Crystal record: Ta4IrRuAl6 (P-3m1)

This crystal was derived from Ta2CoAl3 (P63/mmc) by replacing Co by Ru, then replacing 50% of the Ru by Ir in an ordered pattern.

VASP relaxed the cell in r2SCAN, with PBE PAW potentials (Al, Ru_pv, Ta_pv, Ir), a 450 eV cutoff, Gaussian smearing of 0.1 eV. That geometry also served for the hybrid HSE06 (VASP). A copy was also relaxed with PBEsol (GPAW) and the machine-learned potential MACE-MPA-0.

Computing times, on virtual CPUs of a shared Intel Xeon server
Method | k-points | One run
r2SCAN (VASP) | 7×7×4 | not given
r2SCAN (GPAW) | 7×7×4 | 11 min on 8 CPUs
PBEsol (GPAW) | 7×7×4 | 2.6 min on 2 CPUs
HSE06 (VASP) | 6×6×4 | not given
MACE-MPA-0 | n/a | under 1 s on 1 CPU
PBEsol+DMFT (w2dynamics) | 8×8×4 | not given
One run is the wall time to compute the 12-atom cell from scratch, at fixed geometry with those k-points, plus any analysis of its bands, orbitals and charges, which differs between methods. HSE06 (VASP) takes its exact exchange from every second k-point along each axis. DMFT's k-points and times are for primitive cells, which can have fewer atoms, and one run covers its bands and all the iterations of its loop.

HSE06 tends to make a metal's bands too wide and its moments too large, so a GGA is often nearer to measurement. The density of states is a broadened average over interpolated bands, and can be 20% or more from the value at the Fermi level itself.

The crystal is trigonal, P-3m1 (No. 164), with a = 5.125 Å, c = 8.051 Å. Its sites are Al 6i (0.3382, 0.1691, 0.251); Ir 1a (0, 0, 0); Ru 1b (0, 0, 1/2); Ta 2d (1/3, 2/3, 0.070), 2d (1/3, 2/3, 0.428).

Property | r2SCAN | HSE06 | PBEsol | MACE-MPA-0
Formation energy (eV/atom) | −0.584 | n/a | −0.485 | −0.500
Volume per atom (Å³) | 15.26 | n/a | 15.17 | 15.57
Bulk modulus (GPa) | n/a | n/a | n/a | 187
Density of states within 0.4 eV of E_F (states/eV per atom) | 0.56 | 0.42 | 0.60 | n/a

It has no band gap in r2SCAN, and the states at the Fermi level are mainly Ta d and Ru d. It has none in HSE06 either. Dynamical mean-field theory (PBEsol+DMFT in w2dynamics; U = 4.7 eV and J = 0.62 eV on Ru d) describes the paramagnet at 600 K. Such results depend on U and J. The paramagnet is a Fermi liquid. It has a mass enhancement of 1.0 and no large unscreened d moment.

At 0 K, MACE-MPA-0 finds no imaginary vibration in a supercell of 48 atoms.